Relaxed structures: In5P2As2Sb

Biaxial strain was applied to In5P2As2Sb in the (001) plane. Positive strain is tensile. Indices refer to the conventional cell of the ordered crystal (Imm2). The atoms and the rest of the lattice relaxed, so that the only stress is the imposed one.

In5P2As2Sb (Imm2), -3% biaxial strain in the (001) plane, relaxed in PBE (VASP):
{"group": "Imm2", "cell": {"a": 4.242, "b": 21.26, "c": 6.355}, "sites": [["As", "4d", 0, 0.3938, 0.9996], ["In", "2b", 0, 0.5, 0.2156], ["In", "4d", 0, 0.1092, 0.2491], ["In", "4d", 0, 0.2972, 0.2667], ["P", "4d", 0, 0.2047, 0.0021], ["Sb", "2a", 0, 0, 0.9995]]}

In5P2As2Sb (Imm2), -1.5% biaxial strain in the (001) plane, relaxed in PBE (VASP):
{"group": "Imm2", "cell": {"a": 4.307, "b": 21.588, "c": 6.26}, "sites": [["As", "4d", 0, 0.3941, 0.9997], ["In", "2b", 0, 0.5, 0.2165], ["In", "4d", 0, 0.1093, 0.2493], ["In", "4d", 0, 0.2972, 0.266], ["P", "4d", 0, 0.2046, 0.0016], ["Sb", "2a", 0, 0, 0.0005]]}

In5P2As2Sb (Imm2), +1.5% biaxial strain in the (001) plane, relaxed in PBE (VASP):
{"group": "Imm2", "cell": {"a": 4.438, "b": 22.246, "c": 6.065}, "sites": [["As", "4d", 0, 0.3945, 0.9999], ["In", "2b", 0, 0.5, 0.2181], ["In", "4d", 0, 0.1095, 0.2497], ["In", "4d", 0, 0.297, 0.2646], ["P", "4d", 0, 0.2043, 0.0005], ["Sb", "2a", 0, 0, 0.0024]]}

In5P2As2Sb (Imm2), +3% biaxial strain in the (001) plane, relaxed in PBE (VASP):
{"group": "Imm2", "cell": {"a": 4.504, "b": 22.575, "c": 5.964}, "sites": [["As", "4d", 0, 0.3947, 0], ["In", "2b", 0, 0.5, 0.219], ["In", "4d", 0, 0.1097, 0.25], ["In", "4d", 0, 0.297, 0.2639], ["P", "4d", 0, 0.2042, 0.9999], ["Sb", "2a", 0, 0, 0.0036]]}

In5P2As2Sb (Imm2), +3% biaxial strain in the (001) plane, other dimensions held, relaxed in PBE (VASP):
{"group": "Imm2", "cell": {"a": 4.504, "b": 22.575, "c": 6.164}, "sites": [["As", "4d", 0, 0.3946, 0.9997], ["In", "2b", 0, 0.5, 0.2195], ["In", "4d", 0, 0.1095, 0.25], ["In", "4d", 0, 0.2969, 0.2637], ["P", "4d", 0, 0.2041, 0.001], ["Sb", "2a", 0, 0, 0.0017]]}
